Relaxed structures: YAlO3

In YAlO3, a fraction x of the Al atoms was replaced by Sc. Every composition used one cell of 10 atoms with 2 of these sites, and the atoms and the lattice relaxed.

Y2ScAlO6 (R3), relaxed in PBEsol (VASP):
{"group": "R3", "cell": {"a": 5.379, "c": 14.331}, "sites": [["Al", "3a", 0, 0, 0.347], ["O", "9b", 0.0097, 0.2883, 0.2576], ["O", "9b", 0.0543, 0.7188, 0.4132], ["Sc", "3a", 0, 0, 0.6471], ["Y", "3a", 0, 0, 0.1314], ["Y", "3a", 0, 0, 0.8619]]}

Y2ScAlO6 (R3), relaxed in LDA (SIESTA):
{"group": "R3", "cell": {"a": 5.342, "c": 14.158}, "sites": [["Al", "3a", 0, 0, 0.3472], ["O", "9b", 0.0107, 0.2881, 0.2577], ["O", "9b", 0.0566, 0.7203, 0.4136], ["Sc", "3a", 0, 0, 0.6465], ["Y", "3a", 0, 0, 0.13], ["Y", "3a", 0, 0, 0.8624]]}
